Tetragonal Pb3GeS2Te2 from first principles

Pb3GeS2Te2 was modelled from Pb3SnS2Te2 (P4/mmm; itself made from Pb3SnTe4 by substitution) by replacing Sn by Ge.

Method
PBE: plane-wave DFT (VASP), gave the structure
PET-MAD-S 1.6: machine-learned potential, relaxed for itself
r2SCAN: meta-GGA DFT (VASP), at the PBE geometry

Computing times, on virtual CPUs of a shared server
Method | k-points | One run
PBE (VASP) | 8×8×3 | 2.7 min on 2 CPUs
r2SCAN (VASP) | 8×8×3 | 5.1 min on 4 CPUs
PET-MAD-S 1.6 | n/a | under 1 s on 1 CPU
One run is the wall time to compute the 8-atom cell from scratch, at fixed geometry with those k-points, plus any analysis of its bands, orbitals and charges, which differs between methods.

A machine-learned potential finds that this structure, once disturbed, distorts and gains at least 59 meV per atom. Spin-orbit coupling is left out of the properties listed below, though the crystal holds Pb and Te. The formation energy's elemental references include the S8 molecule.

Structure
Tetragonal, P4/mmm (No. 123), with a = 4.359 Å, c = 12.540 Å
S 2g (0, 0, 0.2342)
Ge 1a (0, 0, 0)
Te 1c (1/2, 1/2, 0), 1d (1/2, 1/2, 1/2)
Pb 2h (1/2, 1/2, 0.2447), 1b (0, 0, 1/2)

Ge has 2 S at 2.94 and 4 Te at 3.08 Å.

Properties
Property | PBE | PET-MAD-S 1.6 | r2SCAN
Band gap (eV) | 0.04 | n/a | 0.21
Formation energy (eV/atom) | −0.288 | −0.376 | n/a
Volume per atom (Å³) | 29.79 | 29.37 | n/a

The PBE gap is so narrow that the bands may be crossed or inverted.

Stability
At 0 K, PET-MAD-S 1.6 finds it unstable, with imaginary vibration at the zone centre (down to 146i cm⁻¹).